Relaxed structures: Pt3NiS4

Films of Pt3NiS4 with (110) faces were cut to different thicknesses. Each has the bulk's composition, and bare surfaces. Indices refer to the conventional cell of the ordered crystal (Pmmm). On the tetragonal axes of the simpler crystal in which Ni and Pt aren't told apart, (110) is of the type {101}. The in-plane lattice was held at the bulk's, and all atoms relaxed.

The (110) surface of Pt3NiS4 (Pmmm), 6.0 Å film, relaxed in PBE (VASP):
16
Lattice="7.0531 0 0 0 6.9568 0 0 0 17.5439" pbc="T T F"
S 0 3.714 6.457
S 3.527 3.608 6.794
Pt 1.775 5.087 7.195
Pt 5.278 5.087 7.195
S 0 6.587 7.438
S 3.527 6.512 7.698
Ni 3.527 1.758 7.798
Pt 0 1.899 7.834
Ni 3.527 0.107 9.746
Pt 0 6.922 9.71
S 3.527 2.309 9.846
S 0 2.235 10.106
Pt 1.775 3.735 10.349
Pt 5.278 3.735 10.349
S 3.527 5.214 10.75
S 0 5.108 11.087

The (110) surface of Pt3NiS4 (Pmmm), 9.0 Å film, relaxed in PBE (VASP):
24
Lattice="7.0531 0 0 0 6.9568 0 0 0 20.5317" pbc="T T F"
S 0 3.907 6.515
S 3.527 3.754 6.726
Pt 0 1.818 7.325
Pt 1.77 5.148 7.389
Pt 5.283 5.148 7.389
Ni 3.527 1.784 7.525
S 0 6.531 7.968
S 3.527 6.563 8.064
S 0 2.244 9.531
S 3.527 2.177 9.59
Pt 0 0.084 10.266
Ni 3.527 0.084 10.266
Pt 1.77 3.562 10.266
Pt 5.283 3.562 10.266
S 3.527 4.947 10.942
S 0 4.881 11
S 3.527 0.562 12.467
S 0 0.594 12.563
Ni 3.527 5.34 13.007
Pt 1.77 1.977 13.143
Pt 5.283 1.977 13.143
Pt 0 5.307 13.207
S 3.527 3.37 13.805
S 0 3.217 14.017

The (110) surface of Pt3NiS4 (Pmmm), 12.0 Å film, relaxed in PBE (VASP):
32
Lattice="7.0531 0 0 0 6.9568 0 0 0 23.5195" pbc="T T F"
S 0 3.907 6.528
S 3.527 3.732 6.771
Pt 0 1.802 7.291
Ni 3.527 1.752 7.544
Pt 1.769 5.117 7.453
Pt 5.284 5.117 7.453
S 0 6.531 7.975
S 3.527 6.547 8.108
S 0 2.287 9.492
S 3.527 2.194 9.604
Pt 0 0.119 10.243
Pt 1.773 3.623 10.159
Pt 5.28 3.623 10.159
Ni 3.527 0.084 10.295
S 0 4.897 10.976
S 3.527 4.941 11.021
S 0 0.53 12.544
S 3.527 0.486 12.498
Ni 3.527 5.343 13.224
Pt 0 5.308 13.277
Pt 1.773 1.805 13.36
Pt 5.28 1.805 13.36
S 3.527 3.233 13.916
S 0 3.14 14.027
S 3.527 5.837 15.411
S 0 5.853 15.545
Ni 3.527 3.675 15.976
Pt 1.769 0.311 16.066
Pt 5.284 0.311 16.066
Pt 0 3.625 16.228
S 3.527 1.695 16.749
S 0 1.52 16.991

The (110) surface of Pt3NiS4 (Pmmm), 14.9 Å film, relaxed in PBE (VASP):
40
Lattice="7.0531 0 0 0 6.9568 0 0 0 26.5073" pbc="T T F"
S 0 3.906 6.52
S 3.527 3.717 6.788
Pt 0 1.804 7.286
Pt 1.77 5.11 7.451
Pt 5.283 5.11 7.451
Ni 3.527 1.742 7.569
S 0 6.526 7.951
S 3.527 6.532 8.122
S 0 2.29 9.486
S 3.527 2.18 9.629
Pt 0 0.121 10.215
Pt 1.774 3.61 10.196
Pt 5.279 3.61 10.196
Ni 3.527 0.066 10.31
S 0 4.909 10.975
S 3.527 4.934 11.06
S 3.527 0.498 12.501
S 0 0.573 12.501
Pt 1.773 1.865 13.254
Pt 5.28 1.865 13.254
Pt 0 5.343 13.254
Ni 3.527 5.343 13.254
S 0 3.157 14.006
S 3.527 3.232 14.006
S 3.527 5.753 15.447
S 0 5.778 15.533
Ni 3.527 3.664 16.197
Pt 1.774 0.12 16.311
Pt 5.279 0.12 16.311
Pt 0 3.609 16.292
S 3.527 1.55 16.879
S 0 1.44 17.021
S 3.527 4.155 18.386
S 0 4.161 18.556
Ni 3.527 1.988 18.938
Pt 1.77 5.577 19.057
Pt 5.283 5.577 19.057
Pt 0 1.926 19.221
S 3.527 0.014 19.719
S 0 6.781 19.987
